Relaxed structures: Zr2TiCu

In Zr2TiCu, every Cu atom was replaced by Ni, Rh or Au. Each began in the structure of Zr2TiCu, and the atoms and the lattice relaxed within its symmetry.

Zr2TiCu (P4/mmm), relaxed in r2SCAN+rVV10 (our DFT code):
{"group": "P4/mmm", "cell": {"a": 3.087, "c": 7.78}, "sites": [["Cu", "1d", 0.5, 0.5, 0.5], ["Ti", "1c", 0.5, 0.5, 0], ["Zr", "2g", 0, 0, 0.2664]]}

Zr2TiCu (P4/mmm), relaxed in HSE06 (our DFT code):
{"group": "P4/mmm", "cell": {"a": 3.097, "c": 7.86}, "sites": [["Cu", "1d", 0.5, 0.5, 0.5], ["Ti", "1c", 0.5, 0.5, 0], ["Zr", "2g", 0, 0, 0.2623]]}

Zr2TiNi (P4/mmm), relaxed in r2SCAN+rVV10 (our DFT code):
{"group": "P4/mmm", "cell": {"a": 3.165, "c": 7.169}, "sites": [["Ni", "1d", 0.5, 0.5, 0.5], ["Ti", "1c", 0.5, 0.5, 0], ["Zr", "2g", 0, 0, 0.2737]]}

Zr2TiNi (P4/mmm), relaxed in HSE06 (our DFT code):
{"group": "P4/mmm", "cell": {"a": 3.152, "c": 7.282}, "sites": [["Ni", "1d", 0.5, 0.5, 0.5], ["Ti", "1c", 0.5, 0.5, 0], ["Zr", "2g", 0, 0, 0.2737]]}

Zr2TiRh (P4/mmm), unstable to distortion according to a learned potential, relaxed in PBEsol (our DFT code):
{"group": "P4/mmm", "cell": {"a": 3.263, "c": 6.848}, "sites": [["Rh", "1d", 0.5, 0.5, 0.5], ["Ti", "1c", 0.5, 0.5, 0], ["Zr", "2g", 0, 0, 0.2649]]}

Zr2TiRh (P4/mmm), unstable to distortion according to a learned potential, relaxed in SOGGA (VASP):
{"group": "P4/mmm", "cell": {"a": 3.256, "c": 6.834}, "sites": [["Rh", "1d", 0.5, 0.5, 0.5], ["Ti", "1c", 0.5, 0.5, 0], ["Zr", "2g", 0, 0, 0.265]]}

Zr2TiRh (P4/mmm), unstable to distortion according to a learned potential, relaxed in LDA (Quantum ESPRESSO):
{"group": "P4/mmm", "cell": {"a": 3.233, "c": 6.78}, "sites": [["Rh", "1d", 0.5, 0.5, 0.5], ["Ti", "1c", 0.5, 0.5, 0], ["Zr", "2g", 0, 0, 0.264]]}

Zr2TiRh (P4/mmm), unstable to distortion according to a learned potential, relaxed in r2SCAN+rVV10 (our DFT code):
{"group": "P4/mmm", "cell": {"a": 3.283, "c": 6.916}, "sites": [["Rh", "1d", 0.5, 0.5, 0.5], ["Ti", "1c", 0.5, 0.5, 0], ["Zr", "2g", 0, 0, 0.2659]]}

Zr2TiRh (P4/mmm), unstable to distortion according to a learned potential, relaxed in HSE06 (our DFT code):
{"group": "P4/mmm", "cell": {"a": 3.261, "c": 7.035}, "sites": [["Rh", "1d", 0.5, 0.5, 0.5], ["Ti", "1c", 0.5, 0.5, 0], ["Zr", "2g", 0, 0, 0.2667]]}

Zr2TiAu (P4/mmm), relaxed in SOGGA (VASP):
{"group": "P4/mmm", "cell": {"a": 3.102, "c": 7.986}, "sites": [["Au", "1d", 0.5, 0.5, 0.5], ["Ti", "1c", 0.5, 0.5, 0], ["Zr", "2g", 0, 0, 0.2518]]}

Zr2TiAu (P4/mmm), relaxed in LDA (Quantum ESPRESSO):
{"group": "P4/mmm", "cell": {"a": 3.099, "c": 7.834}, "sites": [["Au", "1d", 0.5, 0.5, 0.5], ["Ti", "1c", 0.5, 0.5, 0], ["Zr", "2g", 0, 0, 0.2497]]}

Zr2TiAu (P4/mmm), relaxed in r2SCAN+rVV10 (our DFT code):
{"group": "P4/mmm", "cell": {"a": 3.135, "c": 8.064}, "sites": [["Au", "1d", 0.5, 0.5, 0.5], ["Ti", "1c", 0.5, 0.5, 0], ["Zr", "2g", 0, 0, 0.2526]]}

Zr2TiAu (P4/mmm), relaxed in HSE06 (our DFT code):
{"group": "P4/mmm", "cell": {"a": 3.148, "c": 8.075}, "sites": [["Au", "1d", 0.5, 0.5, 0.5], ["Ti", "1c", 0.5, 0.5, 0], ["Zr", "2g", 0, 0, 0.2513]]}

Zr2TiAu (P4/mmm), held on the lattice of Zr2TiCu, relaxed in r2SCAN (our DFT code):
{"group": "P4/mmm", "cell": {"a": 3.098, "c": 7.805}, "sites": [["Au", "1d", 0.5, 0.5, 0.5], ["Ti", "1c", 0.5, 0.5, 0], ["Zr", "2g", 0, 0, 0.2496]]}

Zr2TiAu (P4/mmm), held on the lattice of Zr2TiCu, relaxed in PBEsol (our DFT code):
{"group": "P4/mmm", "cell": {"a": 3.062, "c": 7.727}, "sites": [["Au", "1d", 0.5, 0.5, 0.5], ["Ti", "1c", 0.5, 0.5, 0], ["Zr", "2g", 0, 0, 0.2481]]}

Zr2TiAu (P4/mmm), held on the lattice of Zr2TiCu, relaxed in SOGGA (VASP):
{"group": "P4/mmm", "cell": {"a": 3.056, "c": 7.713}, "sites": [["Au", "1d", 0.5, 0.5, 0.5], ["Ti", "1c", 0.5, 0.5, 0], ["Zr", "2g", 0, 0, 0.2488]]}

Zr2TiAu (P4/mmm), held on the lattice of Zr2TiCu, relaxed in LDA (Quantum ESPRESSO):
{"group": "P4/mmm", "cell": {"a": 3.03, "c": 7.64}, "sites": [["Au", "1d", 0.5, 0.5, 0.5], ["Ti", "1c", 0.5, 0.5, 0], ["Zr", "2g", 0, 0, 0.2472]]}

Zr2TiAu (P4/mmm), held on the lattice of Zr2TiCu, relaxed in r2SCAN+rVV10 (our DFT code):
{"group": "P4/mmm", "cell": {"a": 3.087, "c": 7.781}, "sites": [["Au", "1d", 0.5, 0.5, 0.5], ["Ti", "1c", 0.5, 0.5, 0], ["Zr", "2g", 0, 0, 0.2497]]}

Zr2TiAu (P4/mmm), held on the lattice of Zr2TiCu, relaxed in HSE06 (our DFT code):
{"group": "P4/mmm", "cell": {"a": 3.097, "c": 7.86}, "sites": [["Au", "1d", 0.5, 0.5, 0.5], ["Ti", "1c", 0.5, 0.5, 0], ["Zr", "2g", 0, 0, 0.2499]]}
